Relaxed structures: ZrCuGa

In ZrCuGa, one Cu atom in 8 was replaced by Li, Mn or Fe. All runs used one cell of 24 atoms, in which the atoms and the lattice relaxed.

ZrCuGa (Pnma), relaxed in PBEsol:
{"group": "Pnma", "cell": {"a": 6.459, "b": 4.128, "c": 7.194}, "sites": [["Cu", "4c", 0.1943, 0.25, 0.4185], ["Ga", "4c", 0.2142, 0.75, 0.5895], ["Zr", "4c", 0.002, 0.75, 0.2143]]}

ZrCuGa (Pnma), relaxed in r2SCAN+rVV10:
{"group": "Pnma", "cell": {"a": 6.5, "b": 4.136, "c": 7.224}, "sites": [["Cu", "4c", 0.1928, 0.25, 0.4189], ["Ga", "4c", 0.2159, 0.75, 0.5897], ["Zr", "4c", 0.0018, 0.75, 0.2147]]}

ZrCuGa (Pnma), relaxed in HSE06:
{"group": "Pnma", "cell": {"a": 6.548, "b": 4.165, "c": 7.289}, "sites": [["Cu", "4c", 0.1899, 0.75, 0.4206], ["Ga", "4c", 0.2234, 0.25, 0.5909], ["Zr", "4c", 0.0005, 0.25, 0.217]]}

Li substituting for Cu in ZrCuGa (Pnma), 1 in 8, relaxed in r2SCAN:
24
Lattice="-6.5418 4.1519 0.0216 6.5418 4.1519 -0.0216 0.0239 4.1519 -7.266" pbc="T T T"
Cu 2.049 5.19 -6.675
Cu 1.98 9.342 -6.695
Ga -1.826 5.19 -6.603
Ga -1.813 9.342 -6.598
Zr 0.032 7.222 -5.726
Zr 0.032 11.461 -5.726
Zr -3.26 7.246 -5.203
Zr 3.282 7.285 -5.225
Ga 1.503 5.19 -4.273
Ga 1.513 9.342 -4.297
Cu -1.232 5.19 -4.193
Li -1.241 9.342 -4.21
Cu 1.187 3.092 -3.07
Cu 1.187 7.288 -3.07
Ga -1.434 3.096 -2.971
Ga -1.434 7.283 -2.971
Zr -3.244 5.19 -2.041
Zr 3.282 5.19 -2.047
Zr 0.009 5.19 -1.562
Zr 0.019 1.038 -1.518
Ga 1.865 3.109 -0.678
Ga 1.865 7.271 -0.678
Cu -2.017 3.12 -0.579
Cu -2.017 7.259 -0.579

Li substituting for Cu in ZrCuGa (Pnma), 1 in 8, relaxed in PBEsol:
24
Lattice="-6.4734 4.1304 0.0194 6.4734 4.1304 -0.0194 0.0214 4.1304 -7.2106" pbc="T T T"
Ga -1.831 5.163 -6.554
Cu 2.017 5.163 -6.62
Cu 1.957 9.293 -6.639
Ga -1.815 9.293 -6.545
Zr 0.025 7.186 -5.688
Zr 0.025 11.401 -5.688
Zr -3.231 7.209 -5.16
Zr 3.242 7.247 -5.18
Ga 1.473 9.293 -4.264
Cu -1.226 5.163 -4.164
Ga 1.464 5.163 -4.24
Li -1.232 9.293 -4.183
Ga -1.406 3.078 -2.953
Cu 1.192 3.077 -3.041
Ga -1.406 7.248 -2.953
Cu 1.192 7.249 -3.041
Zr -3.211 5.163 -2.035
Zr 3.246 5.163 -2.036
Zr 0.019 1.033 -1.499
Zr 0.009 5.163 -1.54
Ga 1.859 3.093 -0.67
Ga 1.859 7.233 -0.67
Cu -1.983 3.104 -0.58
Cu -1.983 7.222 -0.58

Li substituting for Cu in ZrCuGa (Pnma), 1 in 8, relaxed in HSE06:
24
Lattice="-6.5633 4.167 0.0163 6.5633 4.167 -0.0163 0.018 4.167 -7.303" pbc="T T T"
Cu 2.065 5.209 -6.718
Cu 1.989 9.376 -6.735
Ga -1.789 5.209 -6.635
Ga -1.774 9.376 -6.627
Zr 0.034 7.257 -5.738
Zr 0.034 11.494 -5.738
Zr 3.297 7.313 -5.258
Zr -3.266 7.271 -5.241
Ga 1.544 5.209 -4.303
Ga 1.543 9.376 -4.316
Cu -1.243 5.209 -4.212
Li -1.28 9.376 -4.226
Cu 1.187 3.108 -3.091
Cu 1.187 7.309 -3.091
Ga -1.466 3.106 -2.984
Ga -1.466 7.311 -2.984
Zr -3.261 5.209 -2.039
Zr 3.285 5.209 -2.044
Zr 0.002 5.209 -1.591
Zr 0.011 1.042 -1.549
Ga 1.832 3.12 -0.684
Ga 1.832 7.298 -0.684
Cu -2.042 3.131 -0.574
Cu -2.042 7.286 -0.574

Mn substituting for Cu in ZrCuGa (Pnma), 1 in 8, spin-polarized, relaxed in r2SCAN:
24
Lattice="-6.5263 4.1598 0.0114 6.5263 4.1598 -0.0114 0.0128 4.1598 -7.2797" pbc="T T T"
Cu 1.975 5.2 -6.689
Ga -1.853 9.36 -6.669
Cu 2.022 9.36 -6.697
Ga -1.862 5.2 -6.615
Zr 0.008 7.275 -5.746
Zr 0.008 11.444 -5.746
Zr 3.288 7.249 -5.195
Zr -3.238 7.31 -5.184
Ga 1.38 5.2 -4.284
Ga 1.477 9.36 -4.303
Cu -1.274 5.2 -4.236
Mn -1.282 9.36 -4.224
Cu 1.239 3.102 -3.062
Cu 1.239 7.298 -3.062
Ga -1.391 3.16 -2.952
Ga -1.391 7.24 -2.952
Zr 3.302 5.2 -2.112
Zr -3.242 5.2 -2.04
Zr 0.021 5.2 -1.555
Zr 0.011 1.04 -1.534
Ga 1.879 3.126 -0.667
Ga 1.879 7.274 -0.667
Cu -2.021 3.106 -0.583
Cu -2.021 7.294 -0.583

Mn substituting for Cu in ZrCuGa (Pnma), 1 in 8, spin-polarized, relaxed in PBEsol:
24
Lattice="-6.4351 4.1304 -0.013 6.4351 4.1304 0.013 -0.0145 4.1304 -7.2189" pbc="T T T"
Ga -1.814 5.163 -6.571
Cu 1.83 5.163 -6.627
Ga -1.879 9.294 -6.64
Cu 1.999 9.294 -6.62
Zr -0.042 7.313 -5.647
Zr -0.042 11.274 -5.647
Zr 3.244 7.151 -5.12
Zr -3.191 7.305 -5.133
Ga 1.286 5.163 -4.251
Cu -1.331 5.163 -4.216
Mn -1.377 9.294 -4.223
Ga 1.445 9.294 -4.234
Ga -1.344 3.129 -2.955
Cu 1.27 3.098 -3.011
Ga -1.344 7.197 -2.955
Cu 1.27 7.228 -3.011
Zr 3.286 5.163 -2.141
Zr -3.199 5.163 -2.033
Zr 0.003 1.033 -1.593
Zr 0.024 5.163 -1.538
Cu -1.984 3.071 -0.596
Ga 1.85 3.106 -0.635
Ga 1.85 7.22 -0.635
Cu -1.984 7.255 -0.596

Mn substituting for Cu in ZrCuGa (Pnma), 1 in 8, spin-polarized, relaxed in HSE06 (doubtful):
24
Lattice="-6.5373 4.1821 0.0211 6.5373 4.1821 -0.0211 0.0236 4.1821 -7.3577" pbc="T T T"
Cu 2.028 5.228 -6.77
Cu 2.025 9.41 -6.786
Ga -1.774 5.228 -6.678
Ga -1.778 9.41 -6.741
Zr 0.049 7.288 -5.801
Zr 0.049 11.532 -5.801
Zr -3.236 7.313 -5.271
Zr 3.302 7.324 -5.292
Ga 1.537 9.41 -4.36
Cu -1.233 5.228 -4.258
Ga 1.519 5.228 -4.335
Mn -1.291 9.41 -4.265
Cu 1.201 3.118 -3.116
Cu 1.201 7.338 -3.116
Ga -1.459 3.175 -2.964
Ga -1.459 7.28 -2.964
Zr 3.275 5.228 -2.065
Zr -3.262 5.228 -2.035
Zr 0.01 1.046 -1.554
Zr 0.013 5.228 -1.604
Ga 1.831 3.136 -0.689
Ga 1.831 7.32 -0.689
Cu -2.049 3.127 -0.569
Cu -2.049 7.329 -0.569

Fe substituting for Cu in ZrCuGa (Pnma), 1 in 8, relaxed in r2SCAN:
24
Lattice="-6.5154 4.1448 -0.0283 6.5154 4.1448 0.0283 -0.0315 4.1448 -7.2448" pbc="T T T"
Cu 1.756 5.181 -6.659
Ga -1.867 9.326 -6.704
Ga -1.816 5.181 -6.6
Cu 2.003 9.326 -6.626
Zr -0.063 7.382 -5.618
Zr -0.063 11.27 -5.618
Zr 3.297 7.121 -5.115
Zr -3.218 7.385 -5.143
Ga 1.277 5.181 -4.271
Fe -1.597 9.326 -4.269
Cu -1.394 5.181 -4.237
Ga 1.488 9.326 -4.234
Ga -1.338 3.13 -2.976
Cu 1.302 3.122 -3.004
Ga -1.338 7.232 -2.976
Cu 1.302 7.24 -3.004
Zr 3.334 5.181 -2.161
Zr -3.236 5.181 -2.042
Zr 0.002 1.036 -1.665
Zr 0.039 5.181 -1.573
Cu -2.007 3.072 -0.604
Ga 1.884 3.12 -0.619
Ga 1.884 7.242 -0.619
Cu -2.007 7.29 -0.604

Fe substituting for Cu in ZrCuGa (Pnma), 1 in 8, relaxed in PBEsol:
24
Lattice="-6.4468 4.1184 -0.0305 6.4468 4.1184 0.0305 -0.0338 4.1184 -7.2024" pbc="T T T"
Ga -1.893 9.266 -6.666
Ga -1.817 5.148 -6.558
Cu 1.757 5.148 -6.613
Cu 1.984 9.266 -6.584
Zr -0.072 7.338 -5.595
Zr -0.072 11.195 -5.595
Zr 3.254 7.089 -5.076
Zr -3.192 7.325 -5.106
Fe -1.544 9.266 -4.256
Cu -1.373 5.148 -4.211
Ga 1.247 5.148 -4.247
Ga 1.448 9.266 -4.207
Ga -1.315 3.107 -2.962
Cu 1.297 3.103 -2.983
Ga -1.315 7.189 -2.962
Cu 1.297 7.193 -2.983
Zr 3.3 5.148 -2.16
Zr -3.206 5.148 -2.044
Zr 0.002 1.03 -1.633
Zr 0.033 5.148 -1.551
Cu -1.977 3.051 -0.606
Ga 1.864 3.1 -0.613
Cu -1.977 7.245 -0.606
Ga 1.864 7.196 -0.613

Fe substituting for Cu in ZrCuGa (Pnma), 1 in 8, relaxed in r2SCAN+rVV10:
24
Lattice="-6.4889 4.1309 -0.0278 6.4889 4.1309 0.0278 -0.0308 4.1309 -7.2233" pbc="T T T"
Ga -1.868 9.295 -6.683
Ga -1.813 5.164 -6.58
Cu 1.751 5.164 -6.637
Cu 1.998 9.295 -6.606
Zr -0.062 7.355 -5.607
Zr -0.062 11.234 -5.607
Zr 3.281 7.103 -5.098
Zr -3.208 7.355 -5.126
Ga 1.27 5.164 -4.257
Fe -1.581 9.295 -4.257
Cu -1.386 5.164 -4.224
Ga 1.472 9.295 -4.222
Ga -1.329 3.12 -2.968
Cu 1.299 3.111 -2.994
Ga -1.329 7.208 -2.968
Cu 1.299 7.216 -2.994
Zr 3.319 5.164 -2.154
Zr -3.223 5.164 -2.04
Zr 0.001 1.033 -1.652
Zr 0.038 5.164 -1.563
Cu -1.997 3.062 -0.604
Ga 1.879 3.109 -0.617
Ga 1.879 7.218 -0.617
Cu -1.997 7.265 -0.604

Fe substituting for Cu in ZrCuGa (Pnma), 1 in 8, relaxed in HSE06 (doubtful: this method may have relaxed the cell to another structure than the given one):
24
Lattice="-6.5111 4.1958 -0.0011 6.5111 4.1958 0.0011 -0.0011 4.1958 -7.2775" pbc="T T T"
Ga -1.479 5.245 -6.672
Cu 1.314 5.245 -6.68
Ga -1.444 9.441 -6.715
Cu 1.458 9.441 -6.676
Zr 0.023 7.39 -5.483
Zr 0.023 11.491 -5.483
Zr 3.365 7.176 -5.348
Zr -3.146 7.51 -5.349
Cu -1.876 5.245 -4.263
Ga 1.636 5.245 -4.25
Ga 1.823 9.441 -4.256
Fe -1.737 9.441 -4.249
Cu 1.338 3.143 -3.021
Ga -1.392 3.184 -3.012
Ga -1.392 7.305 -3.012
Cu 1.338 7.346 -3.021
Zr 3.37 5.245 -2.026
Zr -6.493 5.245 -1.824
Zr -3.199 5.245 -1.83
Zr 0.072 5.245 -1.768
Cu -1.942 3.135 -0.601
Ga 1.879 3.153 -0.596
Ga 1.879 7.337 -0.596
Cu -1.942 7.355 -0.601
